Relaxed structures: EuY2Se4

One point defect at a time was put into EuY2Se4: Se vacancy; Y vacancy; Eu vacancy. The perfect cell has 28 atoms. Its lattice was held, and the atoms relaxed.

EuY2Se4 (I-42d), spin-polarized, relaxed in PBE:
{"group": "I-42d", "cell": {"a": 8.847, "c": 8.792}, "sites": [["Eu", "4b", 0, 0, 0.5], ["Se", "16e", 0.0729, 0.1748, 0.8106], ["Y", "8d", 0.1216, 0.25, 0.125]]}

A neutral Se vacancy in EuY2Se4 (I-42d), 28-atom cell, spin-polarized, relaxed in PBE:
27
Lattice="0 0 8.7919 -8.8466 0 0 0 -8.8466 0" pbc="T T T"
Se -7.316 -5.051 0.493
Se -1.562 -3.792 0.541
Y -1.054 -6.637 1.095
Y -7.786 -2.18 1.081
Se -1.526 -0.65 1.668
Se -7.26 -8.177 1.76
Eu -4.397 -0.001 2.169
Se -5.068 -2.856 2.744
Se -3.813 -5.987 2.764
Y -6.642 -5.407 3.232
Y -2.219 -3.344 3.289
Se -0.638 -5.96 3.86
Se -8.19 -2.86 3.87
Eu -0.002 -0.003 4.425
Se -3.043 -0.563 4.941
Y -3.235 -6.577 5.51
Y -5.545 -2.272 5.536
Se -5.966 -5.294 6.017
Se -2.882 -3.732 6.074
Eu -8.821 -4.417 6.591
Se -0.625 -7.303 7.112
Se -8.186 -1.539 7.108
Y -6.63 -7.816 7.715
Y -2.216 -1.088 7.67
Se -3.765 -7.312 8.246
Se -5.069 -1.547 8.26
Eu -4.429 -4.44 8.782

A neutral Y vacancy in EuY2Se4 (I-42d), 28-atom cell, spin-polarized, relaxed in PBE:
27
Lattice="0 0 8.7919 -8.8466 0 0 0 -8.8466 0" pbc="T T T"
Eu -4.48 -4.471 0.058
Se -7.317 -5.151 0.477
Se -1.556 -3.759 0.512
Y -1.003 -6.593 1.131
Y -7.723 -2.326 1.13
Se -7.335 -8.337 1.617
Se -1.607 -0.591 1.668
Eu -4.471 -8.73 2.222
Se -3.638 -5.921 2.674
Se -5.005 -2.745 2.684
Y -2.212 -3.245 3.297
Se -0.785 -5.921 3.919
Se -8.264 -2.745 3.909
Eu -8.799 -8.73 4.372
Se -2.816 -0.591 4.926
Se -5.935 -8.337 4.977
Y -3.42 -6.593 5.463
Y -5.547 -2.326 5.464
Se -5.953 -5.151 6.117
Se -2.867 -3.759 6.082
Eu -8.79 -4.471 6.536
Se -0.645 -7.314 7.126
Se -8.214 -1.599 7.149
Y -6.635 -7.776 7.693
Y -2.212 -1.104 7.693
Se -5.055 -1.599 8.237
Se -3.779 -7.314 8.259

A neutral Eu vacancy in EuY2Se4 (I-42d), 28-atom cell, spin-polarized, relaxed in PBE:
{"group": "P-4", "cell": {"a": 8.847, "c": 8.792}, "sites": [["Eu", "1b", 0, 0, 0.5], ["Eu", "2g", 0, 0.5, 0.7447], ["Se", "4h", 0.0671, 0.3239, 0.4343], ["Se", "4h", 0.0694, 0.1762, 0.8074], ["Se", "4h", 0.1749, 0.5779, 0.051], ["Se", "4h", 0.3208, 0.5754, 0.68], ["Y", "4h", 0.131, 0.2594, 0.1179], ["Y", "4h", 0.2547, 0.6179, 0.3626]]}
